Relaxed structures: Pt2S2SeTe

One point defect at a time was put into Pt2S2SeTe: S-on-Se antisite; S-on-Te antisite; Pt-on-Te antisite. The perfect cell has 24 atoms. Its lattice was held, and the atoms relaxed.

Pt2S2SeTe (P2/m), relaxed in r2SCAN+rVV10:
{"group": "P2/m", "cell": {"a": 6.388, "b": 3.694, "c": 10.897, "beta": 91.95}, "sites": [["Pt", "1a", 0, 0, 0], ["Pt", "1c", 0, 0, 0.5], ["Pt", "1e", 0.5, 0.5, 0], ["Pt", "1h", 0.5, 0.5, 0.5], ["S", "2m", 0.3241, 0, 0.8993], ["S", "2m", 0.3261, 0, 0.3973], ["Se", "2n", 0.1708, 0.5, 0.6252], ["Te", "2n", 0.1713, 0.5, 0.1474]]}

Pt2S2SeTe (P2/m), relaxed in rVV10:
{"group": "P2/m", "cell": {"a": 6.55, "b": 3.773, "c": 10.675, "beta": 92.05}, "sites": [["Pt", "1a", 0, 0, 0], ["Pt", "1c", 0, 0, 0.5], ["Pt", "1e", 0.5, 0.5, 0], ["Pt", "1h", 0.5, 0.5, 0.5], ["S", "2m", 0.3232, 0, 0.8967], ["S", "2m", 0.3249, 0, 0.3951], ["Se", "2n", 0.1687, 0.5, 0.6317], ["Te", "2n", 0.1705, 0.5, 0.1534]]}

A neutral S-on-Se antisite in Pt2S2SeTe (P2/m), 24-atom cell, relaxed in r2SCAN+rVV10:
24
Lattice="0 -7.3881 0 6.3869 -3.694 -0.1116 -0.1797 3.694 10.8951" pbc="T T T"
S 4.315 -7.386 1.007
S 4.315 -3.697 1.007
Te 1.09 -5.541 1.571
Te 1.077 -1.847 1.574
Se 5.21 -1.847 4.001
Se 5.21 -5.541 4.074
S 1.997 -3.69 4.306
S 1.997 -0.004 4.306
Pt 6.291 -7.407 5.362
Pt 3.068 -5.541 5.423
Pt 6.291 -3.675 5.362
Pt 3.089 -1.847 5.41
S 4.178 -7.398 6.521
S 4.178 -3.685 6.521
S 0.955 -5.541 6.67
Se 0.972 -1.847 6.817
Te 5.148 -5.541 9.19
Te 5.162 -1.847 9.181
S 1.924 -3.696 9.743
S 1.924 0.002 9.743
Pt 3.027 -5.541 10.828
Pt 3.032 -1.847 10.818
Pt -0.162 -3.693 10.879
Pt -0.162 -0.001 10.879

A neutral S-on-Se antisite in Pt2S2SeTe (P2/m), 24-atom cell, relaxed in rVV10:
24
Lattice="0 -7.5457 0 6.5491 -3.7728 -0.115 -0.194 3.7728 10.6731" pbc="T T T"
S 4.43 -7.544 1.014
S 4.43 -3.774 1.014
Te 1.111 -5.659 1.606
Te 1.098 -1.886 1.609
Se 5.349 -1.886 3.84
Se 5.348 -5.659 3.922
S 2.038 -3.768 4.185
S 2.038 -0.005 4.185
Pt 6.447 -7.566 5.243
Pt 6.447 -3.752 5.243
Pt 3.139 -5.659 5.309
Pt 3.164 -1.886 5.293
S 4.285 -7.557 6.41
S 4.285 -3.761 6.41
S 0.958 -5.659 6.586
Se 0.98 -1.886 6.741
Te 5.275 -5.659 8.94
Te 5.289 -1.886 8.929
S 1.959 -3.773 9.518
S 1.959 0.001 9.518
Pt 3.093 -5.659 10.608
Pt 3.101 -1.886 10.599
Pt -0.175 -3.771 10.662
Pt -0.175 -0.001 10.662

A neutral S-on-Te antisite in Pt2S2SeTe (P2/m), 24-atom cell, relaxed in r2SCAN+rVV10:
24
Lattice="0 -7.3881 0 6.3869 -3.694 -0.1116 -0.1797 3.694 10.8951" pbc="T T T"
Pt 3.136 -5.541 0.028
Pt 3.176 -1.847 0.004
Pt 0.003 -7.343 0.076
Pt 0.003 -3.739 0.076
S 4.275 -7.406 1.104
S 4.275 -3.676 1.104
S 1.04 -5.541 1.342
Te 1.056 -1.847 1.642
Se 5.258 -1.847 3.937
Se 5.236 -5.541 3.961
S 2.028 -3.708 4.233
S 2.028 0.014 4.233
Pt 3.125 -1.847 5.322
Pt 3.12 -5.541 5.355
Pt -0.069 -3.696 5.398
Pt -0.069 0.002 5.398
S 4.214 -7.402 6.442
S 4.214 -3.68 6.442
Se 0.992 -5.541 6.745
Se 1.014 -1.847 6.736
Te 5.108 -5.541 9.224
Te 5.122 -1.847 9.404
S 1.894 -3.697 9.815
S 1.894 0.003 9.815

A neutral S-on-Te antisite in Pt2S2SeTe (P2/m), 24-atom cell, relaxed in rVV10:
24
Lattice="0 -7.5457 0 6.5491 -3.7728 -0.115 -0.194 3.7728 10.6731" pbc="T T T"
Pt 3.222 -5.659 0.018
Pt 3.264 -1.886 -0.01
Pt 0.01 -7.499 0.062
Pt 0.01 -3.82 0.062
S 4.396 -7.567 1.098
S 4.396 -3.752 1.098
S 1.058 -5.659 1.353
Te 1.084 -1.886 1.656
Se 5.371 -5.659 3.823
Se 5.389 -1.886 3.8
S 2.062 -3.784 4.128
S 2.062 0.012 4.128
Pt 3.195 -1.886 5.224
Pt 3.186 -5.659 5.25
Pt -0.082 -3.776 5.301
Pt -0.082 0.003 5.301
S 4.314 -7.557 6.344
S 4.314 -3.762 6.344
Se 1 -5.659 6.681
Se 1.018 -1.886 6.677
Te 5.24 -5.659 8.956
Te 5.252 -1.886 9.139
S 1.936 -3.775 9.574
S 1.936 0.002 9.574

A neutral Pt-on-Te antisite in Pt2S2SeTe (P2/m), 24-atom cell, relaxed in r2SCAN+rVV10:
24
Lattice="0 -7.3881 0 6.3869 -3.694 -0.1116 -0.1797 3.694 10.8951" pbc="T T T"
Pt 6.238 -7.413 0.091
Pt 6.238 -3.669 0.091
Pt 3.054 -1.847 0.115
Pt 2.999 -5.541 0.185
S 4.144 -7.402 1.233
S 4.144 -3.681 1.233
Te 0.953 -1.847 1.717
Pt 0.881 -5.541 1.815
Se 5.534 -9.235 3.707
Se 5.337 -5.541 3.855
S 2.137 -3.743 4.068
S 2.137 0.049 4.068
Pt 3.247 -1.847 5.127
Pt 3.239 -5.541 5.236
Pt 0.064 -3.697 5.264
Pt 0.064 0.003 5.264
S 4.332 -7.431 6.282
S 4.332 -3.651 6.282
Se 1.102 -5.541 6.633
Se 1.148 -1.847 6.603
Te 5.027 -5.541 9.351
Te 4.999 -1.847 9.436
S 1.747 -3.662 9.978
S 1.747 -0.032 9.978

A neutral Pt-on-Te antisite in Pt2S2SeTe (P2/m), 24-atom cell, relaxed in rVV10:
24
Lattice="0 -7.5457 0 6.5491 -3.7728 -0.115 -0.194 3.7728 10.6731" pbc="T T T"
Pt 6.435 -7.567 -0.014
Pt 6.435 -3.752 -0.014
Pt 3.167 -1.886 0.027
Pt 3.112 -5.659 0.088
S 4.293 -7.555 1.141
S 4.293 -3.764 1.141
Te 0.995 -1.886 1.664
Pt 0.925 -5.659 1.769
Se 5.699 -9.432 3.605
Se 5.452 -5.659 3.791
S 2.146 -3.812 4.055
S 2.146 0.04 4.055
Pt 3.272 -1.886 5.124
Pt 3.278 -5.659 5.21
Pt 0.02 -3.779 5.249
Pt 0.02 0.006 5.249
S 4.399 -7.596 6.251
S 4.399 -3.723 6.251
Se 1.08 -5.659 6.649
Se 1.066 -1.886 6.661
Te 5.195 -5.659 9.01
Te 5.183 -1.886 9.064
S 1.821 -3.741 9.663
S 1.821 -0.032 9.663
